Relaxed structures: CrTaF6

The Cr and Ta atoms of CrTaF6 were arranged in different patterns on the sites that they share. All patterns used one cell of 16 atoms with 4 of these sites, and the atoms and the lattice relaxed.

CrTaF6 (I4/mmm), spin-polarized, relaxed in PBEsol (VASP):
{"group": "I4/mmm", "cell": {"a": 5.82, "c": 8.236}, "sites": [["Cr", "2a", 0, 0, 0], ["F", "4e", 0, 0, 0.2633], ["F", "8h", 0.2369, 0.2369, 0.5], ["Ta", "2b", 0, 0, 0.5]]}

CrTaF6 (P4/mmm), P4/mmm order with 67% unlike pairs, spin-polarized, relaxed in PBEsol (VASP):
{"group": "P4/mmm", "cell": {"a": 5.793, "c": 3.977}, "sites": [["Cr", "1c", 0.5, 0.5, 0], ["F", "1b", 0, 0, 0.5], ["F", "1d", 0.5, 0.5, 0.5], ["F", "4j", 0.2389, 0.2389, 0], ["Ta", "1a", 0, 0, 0]]}

CrTaF6 (P4/mmm), P4/mmm order with 33% unlike pairs, spin-polarized, relaxed in PBEsol (VASP):
{"group": "P4/mmm", "cell": {"a": 3.992, "c": 7.981}, "sites": [["Cr", "1c", 0.5, 0.5, 0], ["F", "2e", 0, 0.5, 0.5], ["F", "2f", 0, 0.5, 0], ["F", "2h", 0.5, 0.5, 0.2531], ["Ta", "1d", 0.5, 0.5, 0.5]]}
